Crystal record: TaNb2VS10 (Pm)

This crystal was built from V2O5 (Pmmn) by replacing 75% of the V by Nb in an ordered pattern, then replacing O by S, then replacing 33.3% of the Nb by Ta in an ordered pattern.

How was it computed?
VASP relaxed the cell in HSE06+D3, with PBE PAW potentials (S, V_sv, Nb_sv, Ta_pv), a 500 eV cutoff, Gaussian smearing of 0.02 eV, 25% exact exchange screened at 0.2 1/Å, and energies, forces and stresses corrected to twice the k-points along each axis by r2SCAN's change. A copy was also relaxed with r2SCAN+D3(BJ) (our DFT code).

Computing times, on virtual CPUs of a shared AMD EPYC server
Method | k-points | One run
HSE06+D3 (VASP) | 4×1×3 | not given
r2SCAN+D3(BJ) (our DFT code) | 6×2×4 | 2.2 min on 1 CPU
r2SCAN+D3(BJ)+SOC (our DFT code) | 6×2×4 | 2.3 min on 2 CPUs
MGGAC (VASP) | 6×2×4 | not given
B1WC (VASP) | 3×1×3 | not given
One run is the wall time to compute the 14-atom cell from scratch, at fixed geometry with those k-points, plus any analysis of its bands, orbitals and charges, which differs between methods. Semilocal runs correct the energies, forces and stresses of HSE06+D3 (VASP) for a coarse k-mesh, and a single run's time leaves them out.

The formation energy's elemental references include the S8 molecule. HSE06+D3 (VASP): In tests on layered crystals, this functional mostly had a layer's own lattice within 1%, but put the layers 2 to 3% too far apart. The HSE06+D3 k-mesh is coarse, which can put its gap about 0.05 eV off.

What does the calculation predict?
Band gap (eV): HSE06+D3 gives 1.54, r2SCAN+D3(BJ) gives 0.82
Formation energy (eV/atom): r2SCAN+D3(BJ) gives −0.829
Volume per atom (Å³): HSE06+D3 gives 27.94, r2SCAN+D3(BJ) gives 26.94
Harmonic-mean electron mass (m_e): r2SCAN+D3(BJ) gives 1.010

In HSE06+D3 the gap is indirect.

What is known of its stability?
At 0 K, rVV10 in our DFT code finds it unstable, with imaginary vibration at the zone centre (down to 41i cm⁻¹).

Where are the atoms?
Monoclinic, Pm (No. 6), with a = 6.157 Å, b = 4.463 Å, c = 14.233 Å, β = 90.3°
S 1b (0.951, 1/2, 0.4910), 1a (0.051, 0, 0.0010), 1b (0.441, 1/2, 0.6338), 1a (0.552, 0, 0.8626), 1b (0.424, 1/2, 0.3677), 1a (0.556, 0, 0.1458), 1b (0.044, 1/2, 0.1846), 1a (0.996, 0, 0.3229), 1b (0.037, 1/2, 0.8191), 1a (0.952, 0, 0.6734)
Ta 1b (0.096, 1/2, 0.6442)
Nb 1a (0.893, 0, 0.8506), 1a (0.899, 0, 0.1526)
V 1b (0.107, 1/2, 0.3505)